Relaxed structures: In2Al2PAs3

Films of In2Al2PAs3 with (11-20) faces were cut to different thicknesses. Each has the bulk's composition, and bare surfaces. Indices refer to the conventional cell of the ordered crystal (P3m1). The in-plane lattice was held at the bulk's, and all atoms relaxed.

In2Al2PAs3 (P3m1), relaxed in HSE06 (VASP):
{"group": "P3m1", "cell": {"a": 4.115, "c": 13.566}, "sites": [["Al", "1b", "1/3", "2/3", 0.5122], ["Al", "1c", "2/3", "1/3", 0.7384], ["As", "1b", "1/3", "2/3", 0.1865], ["As", "1c", "2/3", "1/3", 0.4547], ["As", "1c", "2/3", "1/3", 0.9194], ["In", "1b", "1/3", "2/3", 0.993], ["In", "1c", "2/3", "1/3", 0.26], ["P", "1b", "1/3", "2/3", 0.6878]]}

The (11-20) surface of In2Al2PAs3 (P3m1), 4.1 Å film, relaxed in HSE06 (VASP):
16
Lattice="13.5664 0 0 0 7.1279 0 0 0 15.055" pbc="T T F"
As 11.175 1.182 6.1
As 1.14 5.924 6.142
As 7.583 6.061 6.358
P 4.333 1.066 6.586
In 13.557 0.901 7.12
Al 3.305 6.21 7.164
In 10.017 6.286 7.237
Al 6.52 0.881 7.283
In 10.017 2.722 7.818
Al 6.52 4.445 7.772
Al 3.305 2.647 7.891
In 13.557 4.465 7.935
P 4.333 4.63 8.469
As 7.583 2.497 8.698
As 1.14 2.36 8.913
As 11.175 4.746 8.955

The (11-20) surface of In2Al2PAs3 (P3m1), 4.1 Å film, relaxed in PBEsol (GPAW):
16
Lattice="13.5389 0 0 0 7.1144 0 0 0 15.055" pbc="T T F"
As 11.155 1.154 6.097
As 1.132 5.925 6.126
As 7.575 6.057 6.324
P 4.327 1.073 6.547
In 13.524 0.901 7.145
Al 3.298 6.205 7.175
Al 6.511 0.888 7.29
In 9.992 6.255 7.251
In 9.992 2.698 7.804
Al 6.511 4.445 7.765
Al 3.298 2.648 7.88
In 13.524 4.458 7.91
P 4.327 4.63 8.508
As 7.575 2.5 8.731
As 1.132 2.367 8.929
As 11.155 4.711 8.958

The (11-20) surface of In2Al2PAs3 (P3m1), 4.1 Å film, relaxed in r2SCAN (VASP):
16
Lattice="13.5941 0 0 0 7.1262 0 0 0 15.055" pbc="T T F"
As 11.197 1.188 6.092
As 1.141 5.921 6.143
As 7.601 6.06 6.364
P 4.344 1.059 6.605
In 13.581 0.906 7.113
Al 3.307 6.204 7.161
In 10.04 6.288 7.236
Al 6.536 0.88 7.283
In 10.04 2.725 7.819
Al 6.536 4.443 7.772
Al 3.307 2.641 7.894
In 13.581 4.469 7.943
P 4.344 4.622 8.45
As 7.601 2.497 8.691
As 1.141 2.358 8.912
As 11.197 4.751 8.963

The (11-20) surface of In2Al2PAs3 (P3m1), 6.2 Å film, relaxed in HSE06 (VASP):
24
Lattice="13.5664 0 0 0 7.1279 0 0 0 17.1101" pbc="T T F"
As 11.048 1.426 6.129
As 1.14 5.72 6.167
As 7.404 5.819 6.355
P 4.274 1.242 6.521
In 13.514 0.821 6.722
In 9.913 6.323 6.78
Al 6.482 0.824 6.995
Al 3.341 6.29 6.977
As 1.112 2.327 8.555
Al 3.62 2.309 8.555
In 10.303 2.307 8.555
As 7.562 2.418 8.555
P 4.291 4.733 8.555
In 0.313 4.841 8.555
Al 6.727 4.849 8.555
As 11.164 4.818 8.555
Al 6.482 0.824 10.115
Al 3.341 6.29 10.133
In 9.913 6.323 10.33
In 13.514 0.821 10.388
P 4.274 1.242 10.59
As 7.404 5.819 10.755
As 1.14 5.72 10.943
As 11.048 1.426 10.981

The (11-20) surface of In2Al2PAs3 (P3m1), 6.2 Å film, relaxed in PBEsol (GPAW):
24
Lattice="13.5389 0 0 0 7.1144 0 0 0 17.1101" pbc="T T F"
As 11.025 1.424 6.13
As 1.121 5.701 6.16
As 7.397 5.8 6.334
P 4.26 1.251 6.497
In 13.48 0.813 6.75
In 9.894 6.315 6.806
Al 6.47 0.816 7.009
Al 3.324 6.286 6.991
As 1.118 2.336 8.555
Al 3.633 2.295 8.555
In 10.279 2.275 8.555
As 7.557 2.431 8.555
P 4.289 4.718 8.555
As 11.148 4.787 8.555
In 0.311 4.851 8.555
Al 6.725 4.867 8.555
Al 6.47 0.816 10.101
Al 3.324 6.286 10.119
In 9.894 6.315 10.304
In 13.48 0.813 10.36
P 4.26 1.251 10.613
As 7.397 5.8 10.776
As 11.025 1.424 10.981
As 1.121 5.701 10.951

The (11-20) surface of In2Al2PAs3 (P3m1), 6.2 Å film, relaxed in r2SCAN (VASP):
24
Lattice="13.5941 0 0 0 7.1262 0 0 0 17.1101" pbc="T T F"
As 11.07 1.427 6.122
As 1.145 5.719 6.164
As 7.42 5.823 6.356
P 4.285 1.234 6.527
In 13.541 0.825 6.716
In 9.934 6.319 6.778
Al 6.496 0.828 6.993
Al 3.347 6.283 6.974
As 1.116 2.33 8.555
Al 3.622 2.311 8.555
In 10.322 2.301 8.555
As 7.577 2.422 8.555
P 4.3 4.729 8.555
In 0.308 4.843 8.555
Al 6.738 4.848 8.555
As 11.19 4.812 8.555
Al 6.496 0.828 10.117
Al 3.347 6.283 10.137
In 9.934 6.319 10.332
In 13.541 0.825 10.394
P 4.285 1.234 10.583
As 7.42 5.823 10.754
As 1.145 5.719 10.946
As 11.07 1.427 10.988

The (11-20) surface of In2Al2PAs3 (P3m1), 8.2 Å film, relaxed in HSE06 (VASP):
32
Lattice="13.5664 0 0 0 7.1279 0 0 0 19.1651" pbc="T T F"
As 11.05 1.361 6.048
As 1.152 5.773 6.105
As 7.386 5.861 6.365
P 4.257 1.203 6.623
In 13.491 0.811 6.8
In 9.875 6.341 6.874
Al 3.283 6.287 7.119
Al 6.442 0.796 7.162
In 10.218 2.347 8.362
In 0.206 4.793 8.361
Al 6.71 4.805 8.483
As 1.097 2.345 8.567
Al 3.583 2.353 8.555
As 7.533 2.42 8.609
P 4.291 4.726 8.597
As 11.118 4.798 8.555
P 4.291 1.162 10.568
As 11.118 1.234 10.61
As 1.097 5.909 10.599
Al 3.583 5.917 10.61
As 7.533 5.984 10.556
Al 6.71 1.241 10.682
In 0.206 1.229 10.805
In 10.218 5.911 10.803
Al 3.283 2.723 12.047
Al 6.442 4.36 12.004
In 9.875 2.777 12.291
In 13.491 4.375 12.365
P 4.257 4.767 12.542
As 7.386 2.297 12.8
As 1.152 2.209 13.06
As 11.05 4.925 13.117

The (11-20) surface of In2Al2PAs3 (P3m1), 8.2 Å film, relaxed in PBEsol (GPAW):
32
Lattice="13.5389 0 0 0 7.1144 0 0 0 19.1651" pbc="T T F"
As 11.033 1.357 6.053
As 1.137 5.754 6.097
As 7.374 5.844 6.341
P 4.24 1.213 6.603
In 13.457 0.795 6.838
In 9.849 6.34 6.903
Al 3.261 6.287 7.142
Al 6.423 0.782 7.186
In 10.2 2.325 8.369
In 0.201 4.795 8.362
Al 6.71 4.811 8.479
As 1.097 2.35 8.576
Al 3.589 2.346 8.559
As 7.53 2.425 8.614
P 4.292 4.713 8.598
As 11.095 4.776 8.557
P 4.292 1.156 10.567
As 11.095 1.219 10.608
As 1.097 5.907 10.589
Al 3.589 5.904 10.606
As 7.53 5.983 10.551
Al 6.71 1.253 10.687
In 0.201 1.238 10.803
In 10.2 5.882 10.796
Al 3.261 2.73 12.023
Al 6.423 4.339 11.979
In 9.849 2.783 12.262
In 13.457 4.352 12.327
P 4.24 4.77 12.562
As 7.374 2.287 12.825
As 1.137 2.197 13.068
As 11.033 4.915 13.112

The (11-20) surface of In2Al2PAs3 (P3m1), 8.2 Å film, relaxed in r2SCAN (VASP):
32
Lattice="13.5941 0 0 0 7.1262 0 0 0 19.1651" pbc="T T F"
As 11.075 1.365 6.039
As 1.159 5.769 6.1
As 7.401 5.862 6.367
P 4.268 1.198 6.633
In 13.52 0.813 6.792
In 9.896 6.341 6.865
Al 6.458 0.801 7.15
Al 3.293 6.278 7.107
In 10.235 2.343 8.36
In 0.203 4.794 8.358
Al 6.721 4.804 8.484
As 1.101 2.345 8.565
Al 3.586 2.355 8.557
As 7.546 2.419 8.605
P 4.3 4.725 8.593
As 11.14 4.797 8.551
P 4.3 1.162 10.572
As 11.14 1.234 10.614
As 1.101 5.908 10.6
Al 3.586 5.918 10.608
As 7.546 5.983 10.561
Al 6.721 1.241 10.681
In 0.203 1.231 10.807
In 10.235 5.906 10.805
Al 6.458 4.365 12.015
Al 3.293 2.715 12.058
In 9.896 2.778 12.3
In 13.52 4.376 12.373
P 4.268 4.761 12.533
As 7.401 2.298 12.798
As 1.159 2.206 13.066
As 11.075 4.928 13.126

The (11-20) surface of In2Al2PAs3 (P3m1), 10.3 Å film, relaxed in HSE06 (VASP):
40
Lattice="13.5664 0 0 0 7.1279 0 0 0 21.2202" pbc="T T F"
As 11.027 1.376 6.034
As 1.157 5.748 6.115
As 7.349 5.844 6.403
In 13.477 0.796 6.728
P 4.236 1.211 6.664
In 9.851 6.345 6.803
Al 6.422 0.793 7.165
Al 3.267 6.293 7.151
In 10.199 2.337 8.373
In 0.21 4.8 8.39
As 11.117 4.781 8.444
As 1.093 2.354 8.465
Al 6.682 4.804 8.54
Al 3.572 2.35 8.611
As 7.525 2.432 8.586
P 4.274 4.721 8.644
In 0.131 1.211 10.61
P 4.297 1.195 10.61
Al 6.715 1.221 10.61
As 11.063 1.234 10.61
As 1.111 5.914 10.61
In 10.148 5.912 10.61
Al 3.591 5.951 10.61
As 7.478 5.951 10.61
Al 3.572 2.35 12.609
As 7.525 2.432 12.634
P 4.274 4.721 12.577
Al 6.682 4.804 12.68
In 10.199 2.337 12.847
As 1.093 2.354 12.755
In 0.21 4.8 12.83
As 11.117 4.781 12.776
Al 6.422 0.793 14.055
Al 3.267 6.293 14.069
In 9.851 6.345 14.417
In 13.477 0.796 14.493
P 4.236 1.211 14.556
As 7.349 5.844 14.818
As 1.157 5.748 15.105
As 11.027 1.376 15.186

The (11-20) surface of In2Al2PAs3 (P3m1), 10.3 Å film, relaxed in PBEsol (GPAW):
40
Lattice="13.5389 0 0 0 7.1144 0 0 0 21.2202" pbc="T T F"
As 11.007 1.378 6.042
As 1.136 5.725 6.114
As 7.339 5.824 6.383
P 4.217 1.218 6.647
In 13.438 0.777 6.768
In 9.825 6.347 6.839
Al 6.402 0.776 7.189
Al 3.238 6.292 7.178
In 10.181 2.319 8.382
In 0.205 4.801 8.401
As 1.092 2.356 8.469
Al 6.678 4.808 8.536
As 11.095 4.763 8.45
Al 3.574 2.342 8.615
As 7.521 2.437 8.583
P 4.271 4.707 8.643
In 0.132 1.215 10.61
P 4.299 1.189 10.61
Al 6.716 1.228 10.61
As 11.044 1.224 10.61
As 1.114 5.909 10.61
Al 3.6 5.939 10.61
As 7.472 5.946 10.61
In 10.131 5.893 10.61
Al 3.574 2.342 12.605
As 7.521 2.437 12.637
P 4.271 4.707 12.577
Al 6.678 4.808 12.684
In 10.181 2.319 12.839
As 1.092 2.356 12.751
In 0.205 4.801 12.819
As 11.095 4.763 12.77
Al 6.402 0.776 14.031
Al 3.238 6.292 14.042
In 9.825 6.347 14.382
In 13.438 0.777 14.452
P 4.217 1.218 14.573
As 7.339 5.824 14.838
As 1.136 5.725 15.106
As 11.007 1.378 15.178

The (11-20) surface of In2Al2PAs3 (P3m1), 10.3 Å film, relaxed in r2SCAN (VASP):
40
Lattice="13.5941 0 0 0 7.1262 0 0 0 21.2202" pbc="T T F"
As 11.051 1.38 6.023
As 1.165 5.744 6.11
As 7.366 5.846 6.403
In 13.505 0.796 6.72
P 4.25 1.204 6.672
In 9.872 6.345 6.796
Al 3.277 6.285 7.142
Al 6.439 0.797 7.157
In 10.218 2.335 8.369
In 0.208 4.8 8.388
As 11.141 4.781 8.44
As 1.097 2.353 8.463
Al 6.694 4.803 8.539
Al 3.574 2.351 8.611
As 7.539 2.432 8.584
P 4.283 4.719 8.642
In 0.126 1.211 10.61
P 4.304 1.197 10.61
Al 6.724 1.222 10.61
As 11.084 1.233 10.61
As 1.115 5.911 10.61
As 7.489 5.95 10.61
In 10.163 5.908 10.61
Al 3.594 5.95 10.61
Al 3.574 2.351 12.609
As 7.539 2.432 12.636
P 4.283 4.719 12.579
Al 6.694 4.803 12.681
As 1.097 2.353 12.757
In 0.208 4.8 12.833
As 11.141 4.781 12.78
In 10.218 2.335 12.851
Al 6.439 0.797 14.063
Al 3.277 6.285 14.078
In 9.872 6.345 14.425
In 13.505 0.796 14.5
P 4.25 1.204 14.548
As 7.366 5.846 14.818
As 1.165 5.744 15.11
As 11.051 1.38 15.197
